Relaxed structures: CrNbCN

Biaxial strain was applied to CrNbCN in the (001) plane. Positive strain is tensile. Indices refer to the conventional cell of the ordered crystal (P4/mmm). The atoms and the rest of the lattice relaxed, so that the only stress is the imposed one.

CrNbCN (P4/mmm), +0.8% biaxial strain in the (001) plane, spin-polarized, relaxed in PBEsol (VASP):
{"group": "P4/mmm", "cell": {"a": 3.1, "c": 4.179}, "sites": [["C", "1d", 0.5, 0.5, 0.5], ["Cr", "1c", 0.5, 0.5, 0], ["N", "1a", 0, 0, 0], ["Nb", "1b", 0, 0, 0.5]]}

CrNbCN (P4/mmm), +1.6% biaxial strain in the (001) plane, spin-polarized, relaxed in PBEsol (VASP):
{"group": "P4/mmm", "cell": {"a": 3.125, "c": 4.168}, "sites": [["C", "1d", 0.5, 0.5, 0.5], ["Cr", "1c", 0.5, 0.5, 0], ["N", "1a", 0, 0, 0], ["Nb", "1b", 0, 0, 0.5]]}

CrNbCN (P4/mmm), +2.4% biaxial strain in the (001) plane, spin-polarized, relaxed in PBEsol (VASP):
{"group": "P4/mmm", "cell": {"a": 3.149, "c": 4.157}, "sites": [["C", "1d", 0.5, 0.5, 0.5], ["Cr", "1c", 0.5, 0.5, 0], ["N", "1a", 0, 0, 0], ["Nb", "1b", 0, 0, 0.5]]}

CrNbCN (P4/mmm), +2.4% biaxial strain in the (001) plane, other dimensions held, spin-polarized, relaxed in PBEsol (VASP):
{"group": "P4/mmm", "cell": {"a": 3.149, "c": 4.19}, "sites": [["C", "1d", 0.5, 0.5, 0.5], ["Cr", "1c", 0.5, 0.5, 0], ["N", "1a", 0, 0, 0], ["Nb", "1b", 0, 0, 0.5]]}
